Relaxed structures: PtCu3

In PtCu3, a fraction x of the Cu atoms was replaced by Ag. Every composition used one cell of 8 atoms with 6 of these sites, and the atoms and the lattice relaxed.

PtCu3 (Pm-3m), relaxed in MS0 (VASP):
{"group": "Pm-3m", "cell": {"a": 3.647}, "sites": [["Cu", "3c", 0, 0.5, 0.5], ["Pt", "1a", 0, 0, 0]]}

PtCu3 (Pm-3m), relaxed in r2SCAN+D3(BJ)-ATM+SOC (our DFT code):
{"group": "Pm-3m", "cell": {"a": 3.673}, "sites": [["Cu", "3c", 0, 0.5, 0.5], ["Pt", "1a", 0, 0, 0]]}

PtCu3 (Pm-3m), relaxed in HSE12 (our DFT code):
{"group": "Pm-3m", "cell": {"a": 3.714}, "sites": [["Cu", "3c", 0, 0.5, 0.5], ["Pt", "1a", 0, 0, 0]]}

PtCu3 (Pm-3m), relaxed in BLYP (SIESTA):
{"group": "Pm-3m", "cell": {"a": 3.791}, "sites": [["Cu", "3c", 0, 0.5, 0.5], ["Pt", "1a", 0, 0, 0]]}

Pt2Cu5Ag (I4/mmm), relaxed in PBEsol (our DFT code):
{"group": "I4/mmm", "cell": {"a": 5.41, "c": 7.104}, "sites": [["Ag", "2b", 0, 0, 0.5], ["Cu", "2a", 0, 0, 0], ["Cu", "8f", 0.25, 0.25, 0.25], ["Pt", "4c", 0, 0.5, 0]]}

Pt2Cu5Ag (I4/mmm), relaxed in r2SCAN+D3(BJ)-ATM+SOC (our DFT code):
{"group": "I4/mmm", "cell": {"a": 5.434, "c": 7.096}, "sites": [["Ag", "2b", 0, 0, 0.5], ["Cu", "2a", 0, 0, 0], ["Cu", "8f", 0.25, 0.25, 0.25], ["Pt", "4c", 0, 0.5, 0]]}

Pt2Cu5Ag (I4/mmm), relaxed in HSE12 (our DFT code):
{"group": "I4/mmm", "cell": {"a": 5.492, "c": 7.173}, "sites": [["Ag", "2b", 0, 0, 0.5], ["Cu", "2a", 0, 0, 0], ["Cu", "8f", 0.25, 0.25, 0.25], ["Pt", "4c", 0, 0.5, 0]]}

Pt2Cu3Ag3 (Fmmm), relaxed in PBEsol (our DFT code):
{"group": "Fmmm", "cell": {"a": 7.324, "b": 7.816, "c": 7.984}, "sites": [["Ag", "4b", 0, 0, 0.5], ["Ag", "8e", 0.25, 0.25, 0], ["Cu", "4a", 0, 0, 0], ["Cu", "8c", 0, 0.25, 0.25], ["Pt", "8d", 0.25, 0, 0.25]]}

Pt2Cu3Ag3 (Fmmm), relaxed in rev-vdW-DF2 (VASP):
{"group": "Fmmm", "cell": {"a": 7.397, "b": 7.893, "c": 8.068}, "sites": [["Ag", "4b", 0, 0, 0.5], ["Ag", "8e", 0.25, 0.25, 0], ["Cu", "4a", 0, 0, 0], ["Cu", "8c", 0, 0.25, 0.25], ["Pt", "8d", 0.25, 0, 0.25]]}

Pt2Cu3Ag3 (Fmmm), relaxed in MS0 (VASP):
{"group": "Fmmm", "cell": {"a": 7.276, "b": 7.827, "c": 7.985}, "sites": [["Ag", "4b", 0, 0, 0.5], ["Ag", "8e", 0.25, 0.25, 0], ["Cu", "4a", 0, 0, 0], ["Cu", "8c", 0, 0.25, 0.25], ["Pt", "8d", 0.25, 0, 0.25]]}

Pt2Cu3Ag3 (Fmmm), relaxed in r2SCAN+D3(BJ)-ATM+SOC (our DFT code):
{"group": "Fmmm", "cell": {"a": 7.33, "b": 7.854, "c": 8.043}, "sites": [["Ag", "4b", 0, 0, 0.5], ["Ag", "8e", 0.25, 0.25, 0], ["Cu", "4a", 0, 0, 0], ["Cu", "8c", 0, 0.25, 0.25], ["Pt", "8d", 0.25, 0, 0.25]]}

Pt2Cu3Ag3 (Fmmm), relaxed in HSE12 (our DFT code):
{"group": "Fmmm", "cell": {"a": 7.437, "b": 7.917, "c": 8.099}, "sites": [["Ag", "4b", 0, 0, 0.5], ["Ag", "8e", 0.25, 0.25, 0], ["Cu", "4a", 0, 0, 0], ["Cu", "8c", 0, 0.25, 0.25], ["Pt", "8d", 0.25, 0, 0.25]]}

Pt2Cu3Ag3 (Fmmm), relaxed in HSE06 (our DFT code):
{"group": "Fmmm", "cell": {"a": 7.436, "b": 7.916, "c": 8.098}, "sites": [["Ag", "4b", 0, 0, 0.5], ["Ag", "8e", 0.25, 0.25, 0], ["Cu", "4a", 0, 0, 0], ["Cu", "8c", 0, 0.25, 0.25], ["Pt", "8d", 0.25, 0, 0.25]]}

Pt2Cu3Ag3 (Fmmm), relaxed in BLYP (SIESTA):
{"group": "Fmmm", "cell": {"a": 7.502, "b": 8.19, "c": 8.378}, "sites": [["Ag", "4b", 0, 0, 0.5], ["Ag", "8e", 0.25, 0.25, 0], ["Cu", "4a", 0, 0, 0], ["Cu", "8c", 0, 0.25, 0.25], ["Pt", "8d", 0.25, 0, 0.25]]}

Pt2CuAg5 (I4/mmm), relaxed in PBEsol (our DFT code):
{"group": "I4/mmm", "cell": {"a": 5.558, "c": 8.047}, "sites": [["Ag", "2a", 0, 0, 0], ["Ag", "8f", 0.25, 0.25, 0.25], ["Cu", "2b", 0, 0, 0.5], ["Pt", "4c", 0, 0.5, 0]]}

Pt2CuAg5 (I4/mmm), relaxed in r2SCAN+D3(BJ)-ATM+SOC (our DFT code):
{"group": "I4/mmm", "cell": {"a": 5.584, "c": 8.11}, "sites": [["Ag", "2a", 0, 0, 0], ["Ag", "8f", 0.25, 0.25, 0.25], ["Cu", "2b", 0, 0, 0.5], ["Pt", "4c", 0, 0.5, 0]]}

Pt2CuAg5 (I4/mmm), relaxed in HSE12 (our DFT code):
{"group": "I4/mmm", "cell": {"a": 5.632, "c": 8.191}, "sites": [["Ag", "2a", 0, 0, 0], ["Ag", "8f", 0.25, 0.25, 0.25], ["Cu", "2b", 0, 0, 0.5], ["Pt", "4c", 0, 0.5, 0]]}

Pt2CuAg5 (I4/mmm), relaxed in HSE06 (our DFT code):
{"group": "I4/mmm", "cell": {"a": 5.633, "c": 8.187}, "sites": [["Ag", "2a", 0, 0, 0], ["Ag", "8f", 0.25, 0.25, 0.25], ["Cu", "2b", 0, 0, 0.5], ["Pt", "4c", 0, 0.5, 0]]}

PtAg3 (Pm-3m), relaxed in r2SCAN+D3(BJ)-ATM+SOC (our DFT code):
{"group": "Pm-3m", "cell": {"a": 4.034}, "sites": [["Ag", "3c", 0, 0.5, 0.5], ["Pt", "1a", 0, 0, 0]]}

PtAg3 (Pm-3m), relaxed in BLYP (SIESTA):
{"group": "Pm-3m", "cell": {"a": 4.192}, "sites": [["Ag", "3c", 0, 0.5, 0.5], ["Pt", "1a", 0, 0, 0]]}
